Relaxed structures: NiSi2

Films of NiSi2 with (0001) faces were cut to different thicknesses. Each has the bulk's composition, and bare surfaces. The in-plane lattice was held at the bulk's, and all atoms relaxed.

The (0001) surface of NiSi2 (P-3m1), 5.3 Å film, relaxed in PBEsol (VASP):
3
Lattice="2.8528 0 0 -1.4264 2.4706 0 0 0 16.3515" pbc="T T F"
Si 1.426 0.824 6.398
Ni 0 0 8.176
Si 0 1.647 9.954

The (0001) surface of NiSi2 (P-3m1), 10.6 Å film, relaxed in PBEsol (VASP):
6
Lattice="2.8528 0 0 -1.4264 2.4706 0 0 0 21.6517" pbc="T T F"
Si 1.426 0.824 6.339
Ni 0 0 8.178
Si 0 1.647 9.812
Si 1.426 0.824 11.84
Ni 0 0 13.474
Si 0 1.647 15.312

The (0001) surface of NiSi2 (P-3m1), 15.9 Å film, relaxed in PBEsol (VASP):
9
Lattice="2.8528 0 0 -1.4264 2.4706 0 0 0 26.9519" pbc="T T F"
Si 1.426 0.824 6.346
Ni 0 0 8.189
Si 0 1.647 9.818
Si 1.426 0.824 11.8
Ni 0 0 13.476
Si 0 1.647 15.152
Si 1.426 0.824 17.133
Ni 0 0 18.763
Si 0 1.647 20.606

The (0001) surface of NiSi2 (P-3m1), 21.2 Å film, relaxed in PBEsol (VASP):
12
Lattice="2.8528 0 0 -1.4264 2.4706 0 0 0 32.2521" pbc="T T F"
Si 1.426 0.824 6.358
Ni 0 0 8.197
Si 0 1.647 9.829
Si 1.426 0.824 11.802
Ni 0 0 13.482
Si 0 1.647 15.15
Si 1.426 0.824 17.102
Ni 0 0 18.77
Si 0 1.647 20.45
Si 1.426 0.824 22.423
Ni 0 0 24.055
Si 0 1.647 25.894
